Relaxed structures: MnAg3Se4

Films of MnAg3Se4 with (100) faces were cut to different thicknesses. Each has the bulk's composition, and bare surfaces. The in-plane lattice was held at the bulk's, and all atoms relaxed.

MnAg3Se4 (I-42m), spin-polarized, relaxed in r2SCAN:
{"group": "I-42m", "cell": {"a": 5.93, "c": 11.446}, "sites": [["Ag", "2a", 0, 0, 0], ["Ag", "4d", 0, 0.5, 0.25], ["Mn", "2b", 0, 0, 0.5], ["Se", "8i", 0.2312, 0.2312, 0.6158]]}

MnAg3Se4 (I-42m), spin-polarized, relaxed in PBEsol:
{"group": "I-42m", "cell": {"a": 5.849, "c": 11.131}, "sites": [["Ag", "2a", 0, 0, 0], ["Ag", "4d", 0, 0.5, 0.25], ["Mn", "2b", 0, 0, 0.5], ["Se", "8i", 0.227, 0.227, 0.6141]]}

The (100) surface of MnAg3Se4 (I-42m), 5.8 Å film, spin-polarized, relaxed in r2SCAN:
16
Lattice="11.4431 0 0 0 5.9308 0 0 0 18.5797" pbc="T T F"
Se 10.739 1.285 6.112
Se 0.704 4.645 6.112
Mn 0 2.965 7.527
Ag 9.065 0.72 7.902
Ag 2.378 5.211 7.902
Se 1.709 1.804 8.76
Se 9.734 4.127 8.76
Ag 0 0 9.262
Ag 5.722 2.965 9.318
Se 7.43 1.161 9.82
Se 4.013 4.769 9.82
Ag 3.343 2.245 10.678
Ag 8.1 3.685 10.678
Mn 5.722 0 11.053
Se 5.017 1.68 12.468
Se 6.426 4.251 12.468

The (100) surface of MnAg3Se4 (I-42m), 5.8 Å film, spin-polarized, relaxed in PBEsol:
16
Lattice="11.1316 0 0 0 5.8491 0 0 0 18.5797" pbc="T T F"
Se 10.515 1.282 6.143
Se 0.617 4.568 6.143
Mn 0 2.925 7.588
Ag 8.846 0.886 7.938
Ag 2.286 4.964 7.938
Se 1.736 1.753 8.675
Se 9.396 4.096 8.675
Ag 0 0 9.191
Ag 5.566 2.925 9.389
Se 7.301 1.171 9.905
Se 3.83 4.678 9.905
Ag 3.28 2.039 10.641
Ag 7.851 3.81 10.641
Mn 5.566 0 10.991
Se 4.949 1.643 12.437
Se 6.182 4.206 12.437

The (100) surface of MnAg3Se4 (I-42m), 8.8 Å film, spin-polarized, relaxed in r2SCAN:
24
Lattice="11.4431 0 0 0 5.9308 0 0 0 21.5043" pbc="T T F"
Se 10.75 1.28 6.392
Se 0.693 4.651 6.392
Mn 0 2.965 7.741
Ag 9.695 0.957 8.687
Ag 1.748 4.974 8.687
Se 7.189 0.994 9.141
Se 1.45 1.709 9.129
Se 9.993 4.222 9.129
Se 4.254 4.936 9.141
Ag 5.722 2.965 9.311
Ag 0 0 10.752
Mn 5.722 0 10.752
Ag 3.155 2.965 10.752
Ag 8.288 2.965 10.752
Ag 5.722 2.965 12.193
Se 4.254 0.994 12.363
Se 9.993 1.709 12.375
Se 1.45 4.222 12.375
Se 7.189 4.936 12.363
Ag 1.748 0.957 12.817
Ag 9.695 4.974 12.817
Mn 0 2.965 13.763
Se 0.693 1.28 15.112
Se 10.75 4.651 15.112

The (100) surface of MnAg3Se4 (I-42m), 8.8 Å film, spin-polarized, relaxed in PBEsol:
24
Lattice="11.1316 0 0 0 5.8491 0 0 0 21.5043" pbc="T T F"
Se 10.459 1.248 6.468
Se 0.673 4.601 6.468
Mn 0 2.925 7.772
Ag 9.449 1.069 8.791
Ag 1.682 4.78 8.791
Se 6.971 0.941 9.123
Se 1.431 1.678 9.1
Se 9.701 4.171 9.1
Se 4.161 4.908 9.123
Ag 5.566 2.925 9.356
Ag 0 0 10.752
Mn 5.566 0 10.752
Ag 3.04 2.925 10.752
Ag 8.091 2.925 10.752
Ag 5.566 2.925 12.149
Se 4.161 0.941 12.381
Se 9.701 1.678 12.404
Se 1.431 4.171 12.404
Se 6.971 4.908 12.381
Ag 1.682 1.069 12.714
Ag 9.449 4.78 12.714
Mn 0 2.925 13.732
Se 0.673 1.248 15.036
Se 10.459 4.601 15.036

The (100) surface of MnAg3Se4 (I-42m), 11.7 Å film, spin-polarized, relaxed in r2SCAN:
32
Lattice="11.4431 0 0 0 5.9308 0 0 0 24.4289" pbc="T T F"
Se 10.74 1.258 6.39
Se 0.703 4.673 6.39
Mn 0 2.965 7.722
Ag 9.627 0.926 8.668
Ag 1.816 5.005 8.668
Se 7.079 1.042 9.042
Se 4.364 4.889 9.042
Se 1.432 1.719 9.111
Se 10.011 4.212 9.111
Ag 5.722 2.965 9.97
Ag 0 0 10.717
Mn 5.722 0 10.698
Ag 8.489 2.729 10.653
Ag 2.954 3.202 10.653
Se 4.346 1.419 12.039
Se 7.097 4.512 12.039
Se 10.068 1.546 12.39
Se 1.375 4.385 12.39
Mn 0 2.965 13.731
Ag 5.722 2.965 13.711
Ag 2.768 0.237 13.776
Ag 8.675 5.694 13.776
Ag 0 0 14.458
Se 7.154 1.247 15.317
Se 4.289 4.684 15.317
Se 1.358 1.923 15.387
Se 10.085 4.007 15.387
Ag 3.905 2.04 15.761
Ag 7.538 3.891 15.761
Mn 5.722 0 16.707
Se 5.019 1.708 18.039
Se 6.425 4.223 18.039

The (100) surface of MnAg3Se4 (I-42m), 11.7 Å film, spin-polarized, relaxed in PBEsol:
32
Lattice="11.1316 0 0 0 5.8491 0 0 0 24.4289" pbc="T T F"
Se 10.454 1.248 6.434
Se 0.677 4.601 6.434
Mn 0 2.925 7.753
Ag 9.426 0.96 8.724
Ag 1.705 4.889 8.724
Se 6.889 1.01 9.068
Se 1.397 1.694 9.118
Se 9.734 4.155 9.118
Se 4.242 4.84 9.068
Ag 5.566 2.925 10.015
Mn 5.566 0 10.669
Ag 8.277 2.694 10.671
Ag 2.855 3.155 10.671
Ag 0 0 10.763
Se 4.253 1.36 12.012
Se 6.879 4.489 12.012
Se 9.819 1.564 12.417
Se 1.313 4.285 12.417
Ag 5.566 2.925 13.666
Ag 2.711 0.23 13.758
Mn 0 2.925 13.76
Ag 8.421 5.619 13.758
Ag 0 0 14.414
Se 6.963 1.23 15.311
Se 4.169 4.619 15.311
Se 1.324 1.915 15.361
Se 9.808 3.934 15.361
Ag 3.86 1.965 15.705
Ag 7.271 3.885 15.705
Mn 5.566 0 16.676
Se 4.888 1.676 17.995
Se 6.243 4.173 17.995

The (100) surface of MnAg3Se4 (I-42m), 14.6 Å film, spin-polarized, relaxed in r2SCAN:
40
Lattice="11.4431 0 0 0 5.9308 0 0 0 27.3535" pbc="T T F"
Se 10.731 1.255 6.35
Se 0.712 4.676 6.35
Mn 0 2.965 7.671
Ag 9.596 0.948 8.624
Ag 1.847 4.983 8.624
Se 1.443 1.704 9.037
Se 10 4.227 9.037
Se 7.061 1.087 9.055
Se 4.382 4.844 9.055
Ag 5.722 2.965 10.118
Ag 0 0 10.642
Mn 5.722 0 10.693
Ag 8.526 2.775 10.656
Ag 2.917 3.156 10.656
Se 4.329 1.379 12.057
Se 7.114 4.551 12.057
Se 10.143 1.57 12.293
Se 1.301 4.361 12.293
Ag 2.808 0 13.677
Ag 8.635 0 13.677
Mn 0 2.965 13.677
Ag 5.722 2.965 13.677
Se 1.301 1.57 15.06
Se 10.143 4.361 15.06
Se 7.114 1.379 15.297
Se 4.329 4.551 15.297
Ag 0 0 16.712
Mn 5.722 0 16.66
Ag 2.917 2.775 16.698
Ag 8.526 3.156 16.698
Ag 5.722 2.965 17.236
Se 4.382 1.087 18.298
Se 10 1.704 18.317
Se 1.443 4.227 18.317
Se 7.061 4.844 18.298
Ag 1.847 0.948 18.73
Ag 9.596 4.983 18.73
Mn 0 2.965 19.682
Se 0.712 1.255 21.004
Se 10.731 4.676 21.004

The (100) surface of MnAg3Se4 (I-42m), 14.6 Å film, spin-polarized, relaxed in PBEsol:
40
Lattice="11.1316 0 0 0 5.8491 0 0 0 27.3535" pbc="T T F"
Se 10.46 1.238 6.408
Se 0.672 4.611 6.408
Mn 0 2.925 7.719
Ag 9.394 0.992 8.697
Ag 1.737 4.858 8.697
Se 1.42 1.678 9.044
Se 9.711 4.171 9.044
Se 6.88 1.036 9.136
Se 4.251 4.813 9.136
Ag 5.566 2.925 10.165
Ag 0 0 10.688
Mn 5.566 0 10.727
Ag 8.313 2.758 10.683
Ag 2.819 3.091 10.683
Se 4.225 1.334 12.071
Se 6.907 4.515 12.071
Se 9.891 1.581 12.329
Se 1.241 4.269 12.329
Ag 2.715 0 13.677
Ag 8.417 0 13.677
Mn 0 2.925 13.677
Ag 5.566 2.925 13.677
Se 1.241 1.581 15.024
Se 9.891 4.269 15.024
Se 6.907 1.334 15.282
Se 4.225 4.515 15.282
Mn 5.566 0 16.627
Ag 0 0 16.665
Ag 2.819 2.758 16.671
Ag 8.313 3.091 16.671
Ag 5.566 2.925 17.188
Se 4.251 1.036 18.218
Se 6.88 4.813 18.218
Se 9.711 1.678 18.309
Se 1.42 4.171 18.309
Ag 1.737 0.992 18.656
Ag 9.394 4.858 18.656
Mn 0 2.925 19.634
Se 0.672 1.238 20.946
Se 10.46 4.611 20.946
